Relaxed structures: H2CdO2

Biaxial strain was applied to H2CdO2 in the (0001) plane. Positive strain is tensile. Indices refer to the conventional cell of the ordered crystal (P-3m1). The atoms and the rest of the lattice relaxed, so that the only stress is the imposed one.

H2CdO2 (P-3m1), relaxed in PBE+D3(BJ) (GPAW):
{"group": "P-3m1", "cell": {"a": 3.542, "c": 4.588}, "sites": [["Cd", "1a", 0, 0, 0], ["H", "2d", "1/3", "2/3", 0.4525], ["O", "2d", "1/3", "2/3", 0.24]]}

H2CdO2 (P-3m1), -1% biaxial strain in the (0001) plane, relaxed in r2SCAN+D3(BJ) (VASP):
{"group": "P-3m1", "cell": {"a": 3.477, "c": 4.607}, "sites": [["Cd", "1a", 0, 0, 0], ["H", "2d", "1/3", "2/3", 0.455], ["O", "2d", "1/3", "2/3", 0.245]]}

H2CdO2 (P-3m1), -1% biaxial strain in the (0001) plane, relaxed in LDA (CP2K):
{"group": "P-3m1", "cell": {"a": 3.446, "c": 4.477}, "sites": [["Cd", "1a", 0, 0, 0], ["H", "2d", "1/3", "2/3", 0.4683], ["O", "2d", "1/3", "2/3", 0.2488]]}

H2CdO2 (P-3m1), -0.5% biaxial strain in the (0001) plane, relaxed in r2SCAN+D3(BJ) (VASP):
{"group": "P-3m1", "cell": {"a": 3.494, "c": 4.586}, "sites": [["Cd", "1a", 0, 0, 0], ["H", "2d", "1/3", "2/3", 0.4551], ["O", "2d", "1/3", "2/3", 0.2441]]}

H2CdO2 (P-3m1), -0.5% biaxial strain in the (0001) plane, relaxed in PBE+D3(BJ) (GPAW):
{"group": "P-3m1", "cell": {"a": 3.525, "c": 4.607}, "sites": [["Cd", "1a", 0, 0, 0], ["H", "2d", "1/3", "2/3", 0.4525], ["O", "2d", "1/3", "2/3", 0.2409]]}

H2CdO2 (P-3m1), -0.5% biaxial strain in the (0001) plane, relaxed in LDA (CP2K):
{"group": "P-3m1", "cell": {"a": 3.463, "c": 4.456}, "sites": [["Cd", "1a", 0, 0, 0], ["H", "2d", "1/3", "2/3", 0.4684], ["O", "2d", "1/3", "2/3", 0.2478]]}

H2CdO2 (P-3m1), +0.5% biaxial strain in the (0001) plane, relaxed in r2SCAN+D3(BJ) (VASP):
{"group": "P-3m1", "cell": {"a": 3.529, "c": 4.545}, "sites": [["Cd", "1a", 0, 0, 0], ["H", "2d", "1/3", "2/3", 0.4553], ["O", "2d", "1/3", "2/3", 0.2424]]}

H2CdO2 (P-3m1), +0.5% biaxial strain in the (0001) plane, relaxed in PBE+D3(BJ) (GPAW):
{"group": "P-3m1", "cell": {"a": 3.56, "c": 4.568}, "sites": [["Cd", "1a", 0, 0, 0], ["H", "2d", "1/3", "2/3", 0.4526], ["O", "2d", "1/3", "2/3", 0.2391]]}

H2CdO2 (P-3m1), +0.5% biaxial strain in the (0001) plane, relaxed in LDA (CP2K):
{"group": "P-3m1", "cell": {"a": 3.498, "c": 4.414}, "sites": [["Cd", "1a", 0, 0, 0], ["H", "2d", "1/3", "2/3", 0.4688], ["O", "2d", "1/3", "2/3", 0.2461]]}

H2CdO2 (P-3m1), +1% biaxial strain in the (0001) plane, relaxed in r2SCAN+D3(BJ) (VASP):
{"group": "P-3m1", "cell": {"a": 3.547, "c": 4.524}, "sites": [["Cd", "1a", 0, 0, 0], ["H", "2d", "1/3", "2/3", 0.4555], ["O", "2d", "1/3", "2/3", 0.2415]]}

H2CdO2 (P-3m1), +1% biaxial strain in the (0001) plane, relaxed in PBE+D3(BJ) (GPAW):
{"group": "P-3m1", "cell": {"a": 3.578, "c": 4.549}, "sites": [["Cd", "1a", 0, 0, 0], ["H", "2d", "1/3", "2/3", 0.4526], ["O", "2d", "1/3", "2/3", 0.2383]]}

H2CdO2 (P-3m1), +1% biaxial strain in the (0001) plane, relaxed in LDA (CP2K):
{"group": "P-3m1", "cell": {"a": 3.515, "c": 4.393}, "sites": [["Cd", "1a", 0, 0, 0], ["H", "2d", "1/3", "2/3", 0.4689], ["O", "2d", "1/3", "2/3", 0.2452]]}

H2CdO2 (P-3m1), +1% biaxial strain in the (0001) plane, other dimensions held, relaxed in r2SCAN+D3(BJ) (VASP):
{"group": "P-3m1", "cell": {"a": 3.547, "c": 4.565}, "sites": [["Cd", "1a", 0, 0, 0], ["H", "2d", "1/3", "2/3", 0.4522], ["O", "2d", "1/3", "2/3", 0.2402]]}

H2CdO2 (P-3m1), +1% biaxial strain in the (0001) plane, other dimensions held, relaxed in PBE+D3(BJ) (GPAW):
{"group": "P-3m1", "cell": {"a": 3.578, "c": 4.588}, "sites": [["Cd", "1a", 0, 0, 0], ["H", "2d", "1/3", "2/3", 0.4495], ["O", "2d", "1/3", "2/3", 0.237]]}

H2CdO2 (P-3m1), +1% biaxial strain in the (0001) plane, other dimensions held, relaxed in LDA (CP2K):
{"group": "P-3m1", "cell": {"a": 3.515, "c": 4.435}, "sites": [["Cd", "1a", 0, 0, 0], ["H", "2d", "1/3", "2/3", 0.4654], ["O", "2d", "1/3", "2/3", 0.2438]]}
